Relaxed structures: MgAl2GeO6

In MgAl2GeO6, one Mg atom in 4 was replaced by Ag, In or Au. All runs used one cell of 40 atoms, in which the atoms and the lattice relaxed.

MgAl2GeO6 (C2/c), relaxed in HSE06:
{"group": "C2/c", "cell": {"a": 8.758, "b": 10.209, "c": 5.542, "beta": 115.22}, "sites": [["Al", "8f", 0.1325, 0.4215, 0.6769], ["Ge", "4e", 0, 0.1864, 0.25], ["Mg", "4e", 0, 0.1002, 0.75], ["O", "8f", 0.1048, 0.2519, 0.5687], ["O", "8f", 0.1168, 0.4394, 0.9801], ["O", "8f", 0.1286, 0.0761, 0.1719]]}

MgAl2GeO6 (C2/c), relaxed in r2SCAN:
{"group": "C2/c", "cell": {"a": 8.76, "b": 10.169, "c": 5.536, "beta": 115.11}, "sites": [["Al", "8f", 0.1333, 0.4214, 0.6778], ["Ge", "4e", 0, 0.1866, 0.25], ["Mg", "4e", 0, 0.1003, 0.75], ["O", "8f", 0.1065, 0.2509, 0.5707], ["O", "8f", 0.1165, 0.4382, 0.9813], ["O", "8f", 0.1288, 0.0755, 0.1719]]}

Ag substituting for Mg in MgAl2GeO6 (C2/c), 1 in 4, spin-polarized, relaxed in HSE06:
{"group": "C2", "cell": {"a": 10.778, "b": 10.369, "c": 8.767, "beta": 111.29}, "sites": [["Ag", "2b", 0, 0.7215, 0.5], ["Al", "4c", 0.0339, 0.5423, 0.1676], ["Al", "4c", 0.0395, 0.0527, 0.6709], ["Al", "4c", 0.2114, 0.7041, 0.0856], ["Al", "4c", 0.2145, 0.2031, 0.5781], ["Ge", "2a", 0, 0.9429, 0], ["Ge", "2b", 0, 0.4292, 0.5], ["Ge", "4c", 0.2462, 0.3147, 0.2384], ["Mg", "2a", 0, 0.2254, 0], ["Mg", "4c", 0.2475, 0.0233, 0.2514], ["O", "4c", 0.0366, 0.0544, 0.1643], ["O", "4c", 0.0474, 0.5298, 0.6758], ["O", "4c", 0.0853, 0.3739, 0.1858], ["O", "4c", 0.1047, 0.8933, 0.7173], ["O", "4c", 0.1138, 0.0682, 0.4921], ["O", "4c", 0.1152, 0.5667, 0.0013], ["O", "4c", 0.133, 0.6772, 0.2606], ["O", "4c", 0.1375, 0.1904, 0.7471], ["O", "4c", 0.1569, 0.8716, 0.0669], ["O", "4c", 0.1599, 0.3685, 0.5416], ["O", "4c", 0.2115, 0.2034, 0.0759], ["O", "4c", 0.2127, 0.703, 0.5935]]}

Ag substituting for Mg in MgAl2GeO6 (C2/c), 1 in 4, spin-polarized, relaxed in PBEsol:
{"group": "C2", "cell": {"a": 10.807, "b": 10.35, "c": 8.774, "beta": 111.25}, "sites": [["Ag", "2b", 0, 0.7219, 0.5], ["Al", "4c", 0.0337, 0.5421, 0.1678], ["Al", "4c", 0.0396, 0.0528, 0.671], ["Al", "4c", 0.2117, 0.7041, 0.0857], ["Al", "4c", 0.2147, 0.2039, 0.5776], ["Ge", "2a", 0, 0.9426, 0], ["Ge", "2b", 0, 0.4296, 0.5], ["Ge", "4c", 0.246, 0.3145, 0.2384], ["Mg", "2a", 0, 0.2251, 0], ["Mg", "4c", 0.247, 0.0231, 0.2528], ["O", "4c", 0.0364, 0.0557, 0.1648], ["O", "4c", 0.0486, 0.5301, 0.6776], ["O", "4c", 0.0837, 0.3721, 0.1864], ["O", "4c", 0.1033, 0.8918, 0.7193], ["O", "4c", 0.1144, 0.0668, 0.4928], ["O", "4c", 0.1159, 0.5648, 0.0025], ["O", "4c", 0.1326, 0.6786, 0.2595], ["O", "4c", 0.1365, 0.1928, 0.7457], ["O", "4c", 0.1586, 0.873, 0.0672], ["O", "4c", 0.1617, 0.3711, 0.5403], ["O", "4c", 0.2111, 0.2017, 0.0753], ["O", "4c", 0.2138, 0.7012, 0.5934]]}

Ag substituting for Mg in MgAl2GeO6 (C2/c), 1 in 4, spin-polarized, relaxed in r2SCAN:
{"group": "C2", "cell": {"a": 10.798, "b": 10.319, "c": 8.774, "beta": 111.36}, "sites": [["Ag", "2b", 0, 0.7232, 0.5], ["Al", "4c", 0.0327, 0.5426, 0.168], ["Al", "4c", 0.0397, 0.0526, 0.6715], ["Al", "4c", 0.2122, 0.7044, 0.0859], ["Al", "4c", 0.2148, 0.2031, 0.5767], ["Ge", "2a", 0, 0.9432, 0], ["Ge", "2b", 0, 0.4295, 0.5], ["Ge", "4c", 0.2449, 0.3144, 0.2372], ["Mg", "2a", 0, 0.2256, 0], ["Mg", "4c", 0.2464, 0.0216, 0.2558], ["O", "4c", 0.0356, 0.0555, 0.1644], ["O", "4c", 0.049, 0.5293, 0.6773], ["O", "4c", 0.0836, 0.3731, 0.186], ["O", "4c", 0.1057, 0.8929, 0.7198], ["O", "4c", 0.1138, 0.0667, 0.4916], ["O", "4c", 0.1154, 0.5665, 0.0027], ["O", "4c", 0.1325, 0.6778, 0.262], ["O", "4c", 0.1375, 0.1917, 0.7449], ["O", "4c", 0.1575, 0.8724, 0.0682], ["O", "4c", 0.1608, 0.37, 0.54], ["O", "4c", 0.2102, 0.2034, 0.0737], ["O", "4c", 0.2153, 0.7014, 0.5955]]}

In substituting for Mg in MgAl2GeO6 (C2/c), 1 in 4, spin-polarized, relaxed in HSE06:
{"group": "C2", "cell": {"a": 10.849, "b": 10.458, "c": 8.789, "beta": 110.91}, "sites": [["Al", "4c", 0.0245, 0.5511, 0.1702], ["Al", "4c", 0.0496, 0.0473, 0.6736], ["Al", "4c", 0.2148, 0.1942, 0.5614], ["Al", "4c", 0.2194, 0.7157, 0.0835], ["Ge", "2a", 0, 0.9485, 0], ["Ge", "2b", 0, 0.4213, 0.5], ["Ge", "4c", 0.2308, 0.3192, 0.2298], ["In", "2b", 0, 0.7105, 0.5], ["Mg", "2a", 0, 0.2325, 0], ["Mg", "4c", 0.2292, 0.0053, 0.2999], ["O", "4c", 0.0232, 0.0588, 0.1603], ["O", "4c", 0.0654, 0.5223, 0.674], ["O", "4c", 0.074, 0.3845, 0.1812], ["O", "4c", 0.1107, 0.056, 0.4795], ["O", "4c", 0.1138, 0.5875, 0.0093], ["O", "4c", 0.1208, 0.6672, 0.3086], ["O", "4c", 0.1225, 0.8967, 0.7349], ["O", "4c", 0.1507, 0.8703, 0.0954], ["O", "4c", 0.1518, 0.1832, 0.7331], ["O", "4c", 0.1566, 0.3594, 0.5248], ["O", "4c", 0.1933, 0.2291, 0.0503], ["O", "4c", 0.2381, 0.6959, 0.6245]]}

In substituting for Mg in MgAl2GeO6 (C2/c), 1 in 4, spin-polarized, relaxed in PBEsol:
{"group": "C2", "cell": {"a": 10.855, "b": 10.444, "c": 8.782, "beta": 110.73}, "sites": [["Al", "4c", 0.025, 0.5503, 0.17], ["Al", "4c", 0.0485, 0.0473, 0.6727], ["Al", "4c", 0.2148, 0.1955, 0.5623], ["Al", "4c", 0.2183, 0.7144, 0.0853], ["Ge", "2a", 0, 0.9486, 0], ["Ge", "2b", 0, 0.4223, 0.5], ["Ge", "4c", 0.2324, 0.3187, 0.2301], ["In", "2b", 0, 0.715, 0.5], ["Mg", "2a", 0, 0.232, 0], ["Mg", "4c", 0.2305, 0.0057, 0.2972], ["O", "4c", 0.0247, 0.0604, 0.1615], ["O", "4c", 0.0645, 0.5233, 0.6761], ["O", "4c", 0.0736, 0.3822, 0.182], ["O", "4c", 0.1119, 0.0551, 0.4817], ["O", "4c", 0.1146, 0.5838, 0.0105], ["O", "4c", 0.1169, 0.8926, 0.7321], ["O", "4c", 0.1212, 0.6714, 0.3025], ["O", "4c", 0.149, 0.1853, 0.7326], ["O", "4c", 0.1528, 0.872, 0.0943], ["O", "4c", 0.1588, 0.3622, 0.5246], ["O", "4c", 0.1947, 0.2257, 0.0514], ["O", "4c", 0.2356, 0.695, 0.6216]]}

In substituting for Mg in MgAl2GeO6 (C2/c), 1 in 4, spin-polarized, relaxed in r2SCAN:
{"group": "C2", "cell": {"a": 10.854, "b": 10.416, "c": 8.791, "beta": 110.95}, "sites": [["Al", "4c", 0.0237, 0.5506, 0.1703], ["Al", "4c", 0.0493, 0.0477, 0.6738], ["Al", "4c", 0.2152, 0.1946, 0.5613], ["Al", "4c", 0.2198, 0.7154, 0.0834], ["Ge", "2a", 0, 0.9488, 0], ["Ge", "2b", 0, 0.4212, 0.5], ["Ge", "4c", 0.2306, 0.3192, 0.2295], ["In", "2b", 0, 0.712, 0.5], ["Mg", "2a", 0, 0.2317, 0], ["Mg", "4c", 0.2293, 0.0052, 0.2994], ["O", "4c", 0.0233, 0.0601, 0.1605], ["O", "4c", 0.0658, 0.5223, 0.675], ["O", "4c", 0.0726, 0.3831, 0.181], ["O", "4c", 0.1111, 0.0553, 0.4801], ["O", "4c", 0.1143, 0.5862, 0.0104], ["O", "4c", 0.1204, 0.6679, 0.3079], ["O", "4c", 0.1225, 0.8966, 0.7376], ["O", "4c", 0.1511, 0.1847, 0.7324], ["O", "4c", 0.1514, 0.8707, 0.0956], ["O", "4c", 0.1574, 0.3605, 0.5234], ["O", "4c", 0.1935, 0.2273, 0.0509], ["O", "4c", 0.2373, 0.6957, 0.6237]]}

Au substituting for Mg in MgAl2GeO6 (C2/c), 1 in 4, spin-polarized, relaxed in HSE06:
{"group": "C2", "cell": {"a": 10.762, "b": 10.43, "c": 8.766, "beta": 111.11}, "sites": [["Al", "4c", 0.0341, 0.54, 0.1672], ["Al", "4c", 0.0394, 0.0553, 0.6712], ["Al", "4c", 0.2103, 0.7032, 0.0859], ["Al", "4c", 0.2151, 0.2035, 0.5784], ["Au", "2b", 0, 0.7207, 0.5], ["Ge", "2a", 0, 0.9432, 0], ["Ge", "2b", 0, 0.4262, 0.5], ["Ge", "4c", 0.2466, 0.316, 0.2371], ["Mg", "2a", 0, 0.2246, 0], ["Mg", "4c", 0.2482, 0.0253, 0.2428], ["O", "4c", 0.0375, 0.0555, 0.1634], ["O", "4c", 0.0484, 0.5242, 0.6779], ["O", "4c", 0.0848, 0.3723, 0.1829], ["O", "4c", 0.1086, 0.8995, 0.7245], ["O", "4c", 0.1137, 0.0705, 0.4916], ["O", "4c", 0.1152, 0.5658, 0.0006], ["O", "4c", 0.1334, 0.6741, 0.2601], ["O", "4c", 0.1376, 0.192, 0.7482], ["O", "4c", 0.1561, 0.8704, 0.0682], ["O", "4c", 0.1593, 0.3663, 0.5377], ["O", "4c", 0.208, 0.7064, 0.5922], ["O", "4c", 0.214, 0.2022, 0.078]]}

Au substituting for Mg in MgAl2GeO6 (C2/c), 1 in 4, spin-polarized, relaxed in PBEsol:
{"group": "C2", "cell": {"a": 10.776, "b": 10.411, "c": 8.779, "beta": 111.13}, "sites": [["Al", "4c", 0.0335, 0.5395, 0.167], ["Al", "4c", 0.0397, 0.0558, 0.6711], ["Al", "4c", 0.2104, 0.7033, 0.0859], ["Al", "4c", 0.2161, 0.2047, 0.5783], ["Au", "2b", 0, 0.7204, 0.5], ["Ge", "2a", 0, 0.9435, 0], ["Ge", "2b", 0, 0.4265, 0.5], ["Ge", "4c", 0.2467, 0.3159, 0.2362], ["Mg", "2a", 0, 0.2245, 0], ["Mg", "4c", 0.247, 0.0229, 0.2497], ["O", "4c", 0.0371, 0.0572, 0.1641], ["O", "4c", 0.0499, 0.5237, 0.6801], ["O", "4c", 0.0832, 0.3702, 0.1844], ["O", "4c", 0.1069, 0.8984, 0.7269], ["O", "4c", 0.1147, 0.0696, 0.4921], ["O", "4c", 0.1163, 0.5634, 0.0028], ["O", "4c", 0.132, 0.6756, 0.2593], ["O", "4c", 0.137, 0.1948, 0.7461], ["O", "4c", 0.1577, 0.8717, 0.0696], ["O", "4c", 0.1624, 0.3699, 0.5374], ["O", "4c", 0.2078, 0.7048, 0.5918], ["O", "4c", 0.2133, 0.2011, 0.0766]]}

Au substituting for Mg in MgAl2GeO6 (C2/c), 1 in 4, spin-polarized, relaxed in r2SCAN:
{"group": "C2", "cell": {"a": 10.773, "b": 10.376, "c": 8.777, "beta": 111.25}, "sites": [["Al", "4c", 0.0326, 0.5401, 0.1673], ["Al", "4c", 0.0398, 0.0554, 0.6716], ["Al", "4c", 0.2111, 0.7035, 0.0862], ["Al", "4c", 0.2159, 0.2038, 0.5772], ["Au", "2b", 0, 0.722, 0.5], ["Ge", "2a", 0, 0.9439, 0], ["Ge", "2b", 0, 0.4265, 0.5], ["Ge", "4c", 0.2453, 0.3157, 0.2352], ["Mg", "2a", 0, 0.2248, 0], ["Mg", "4c", 0.2465, 0.022, 0.2523], ["O", "4c", 0.0363, 0.0568, 0.1637], ["O", "4c", 0.0501, 0.5234, 0.6795], ["O", "4c", 0.083, 0.3712, 0.184], ["O", "4c", 0.1094, 0.8992, 0.727], ["O", "4c", 0.114, 0.0693, 0.4909], ["O", "4c", 0.1158, 0.5651, 0.0029], ["O", "4c", 0.1322, 0.6748, 0.2616], ["O", "4c", 0.1377, 0.1936, 0.7453], ["O", "4c", 0.1566, 0.8712, 0.0701], ["O", "4c", 0.1613, 0.3688, 0.5373], ["O", "4c", 0.2099, 0.7049, 0.5941], ["O", "4c", 0.2124, 0.2026, 0.0749]]}
